Relaxed structures: TaNi4

In TaNi4, every Ni atom was replaced by Co, Ru or Pd. Each began in the structure of TaNi4, and the atoms and the lattice relaxed within its symmetry.

TaNi4 (I4/m), relaxed in r2SCAN (VASP):
{"group": "I4/m", "cell": {"a": 5.756, "c": 3.547}, "sites": [["Ni", "8h", 0.0958, 0.693, 0.5], ["Ta", "2a", 0, 0, 0]]}

TaNi4 (I4/m), relaxed in PBEsol (VASP):
{"group": "I4/m", "cell": {"a": 5.732, "c": 3.537}, "sites": [["Ni", "8h", 0.096, 0.6934, 0.5], ["Ta", "2a", 0, 0, 0]]}

TaNi4 (I4/m), relaxed in SOGGA11 (VASP):
{"group": "I4/m", "cell": {"a": 5.926, "c": 3.653}, "sites": [["Ni", "8h", 0.0976, 0.6951, 0.5], ["Ta", "2a", 0, 0, 0]]}

TaCo4 (I4/m), spin-polarized, relaxed in SOGGA11 (VASP) (doubtful: it relaxed to a cell whose proportions differ from the given one's by over 8%):
{"group": "I4/m", "cell": {"a": 5.86, "c": 3.636}, "sites": [["Co", "8h", 0.0935, 0.6888, 0.5], ["Ta", "2a", 0, 0, 0]]}

TaRu4 (I4/m), relaxed in PBEsol (VASP):
{"group": "I4/m", "cell": {"a": 6.105, "c": 3.815}, "sites": [["Ru", "8h", 0.0959, 0.6898, 0.5], ["Ta", "2a", 0, 0, 0]]}

TaRu4 (I4/m), relaxed in SOGGA11 (VASP):
{"group": "I4/m", "cell": {"a": 6.156, "c": 3.853}, "sites": [["Ru", "8h", 0.0973, 0.6863, 0.5], ["Ta", "2a", 0, 0, 0]]}

TaPd4 (I4/m), relaxed in PBEsol (VASP):
{"group": "I4/m", "cell": {"a": 6.23, "c": 3.839}, "sites": [["Pd", "8h", 0.1003, 0.703, 0.5], ["Ta", "2a", 0, 0, 0]]}

TaPd4 (I4/m), relaxed in SOGGA11 (VASP):
{"group": "I4/m", "cell": {"a": 6.334, "c": 3.874}, "sites": [["Pd", "8h", 0.1005, 0.7049, 0.5], ["Ta", "2a", 0, 0, 0]]}

TaPd4 (I4/m), held on the lattice of TaNi4, relaxed in r2SCAN (VASP):
{"group": "I4/m", "cell": {"a": 5.756, "c": 3.547}, "sites": [["Pd", "8h", 0.0993, 0.7009, 0.5], ["Ta", "2a", 0, 0, 0]]}

TaPd4 (I4/m), held on the lattice of TaNi4, relaxed in PBEsol (VASP):
{"group": "I4/m", "cell": {"a": 5.732, "c": 3.537}, "sites": [["Pd", "8h", 0.0993, 0.7008, 0.5], ["Ta", "2a", 0, 0, 0]]}

TaPd4 (I4/m), held on the lattice of TaNi4, relaxed in SOGGA11 (VASP):
{"group": "I4/m", "cell": {"a": 5.926, "c": 3.653}, "sites": [["Pd", "8h", 0.0998, 0.7013, 0.5], ["Ta", "2a", 0, 0, 0]]}
